Crystal record: ZrFeNi6 (P4/mmm)

This crystal was modelled from TiCoNi6 (P4/mmm) by replacing Ti by Zr, then replacing Co by Fe.

r2SCAN: meta-GGA DFT, gave the structure
HISS: hybrid DFT, relaxed for itself
PBEsol: plane-wave DFT, relaxed for itself

Computing times, on virtual CPUs of a shared AMD EPYC server
Method | k-points | One run
r2SCAN | 8×8×11 | 2.2 min on 1 CPU
PBEsol | 8×8×11 | 84 s on 1 CPU
r2SCAN+rVV10 | 8×8×11 | 84 s on 1 CPU
HISS | 7×7×9 | 66 s on 16 CPUs
PBEsol+DMFT (w2dynamics) | 12×8×8 | not given
One run is the wall time to compute the 8-atom cell from scratch, at fixed geometry with those k-points, plus any analysis of its bands, orbitals and charges, which differs between methods. DMFT's k-points and times are for primitive cells, which can have fewer atoms, and one run covers its bands and all the iterations of its loop.

r2SCAN tends to overstate a metal's moments. HISS tends to make a metal's bands too wide and its moments too large, so a GGA is often nearer to measurement. HISS is a doubly range-separated hybrid on PBE, with exact exchange only at middle range. The density of states is a broadened average over interpolated bands, and can be 20% or more from the value at the Fermi level itself. Bulk ZrFeNi6 was computed with parallel spins. At its relaxed geometry under PBEsol, the lower of two antiparallel starts ends about 50 meV per magnetic atom higher, and no other order was tried.

Property | r2SCAN | HISS | PBEsol
Formation energy (eV/atom) | −0.216 | n/a | −0.231
Spin moment per atom (μB) | 0.64 | 0.83 | 0.57
Volume per atom (Å³) | 11.86 | n/a | 11.64
Bulk modulus (GPa) | 195 | n/a | 204
Density of states at E_F (states/eV per atom) | 0.54 | 0.29 | 0.53

It has no band gap in r2SCAN, and the states at the Fermi level are mainly Ni d. It has none in HISS either. Dynamical mean-field theory (PBEsol+DMFT in w2dynamics; U = 6.6 eV and J = 0.82 eV on Fe d; U = 8.5 eV and J = 0.93 eV on Ni d) describes the paramagnet at 600 K. Such results depend on U and J. The paramagnet is a bad metal, in which d electrons of Fe scatter too strongly to form quasiparticles, so it has no mass enhancement. It has unscreened d moments of up to 2.7 μB.

At 0 K, PBEsol finds no imaginary vibration at the zone centre.

The crystal is tetragonal (P4/mmm). Its primitive cell in JSON:
{"lattice_angstrom": [[5.1371, 0.0, 0.0], [0.0, 5.1371, 0.0], [0.0, 0.0, 3.5939]], "species": ["Zr", "Fe", "Ni", "Ni", "Ni", "Ni", "Ni", "Ni"], "fractional": [[0.0, 0.0, 0.0], [0.5, 0.5, 0.0], [0.0, 0.5, 0.0], [0.5, 0.0, 0.0], [0.2615, 0.2615, 0.5], [0.7385, 0.7385, 0.5], [0.7385, 0.2615, 0.5], [0.2615, 0.7385, 0.5]]}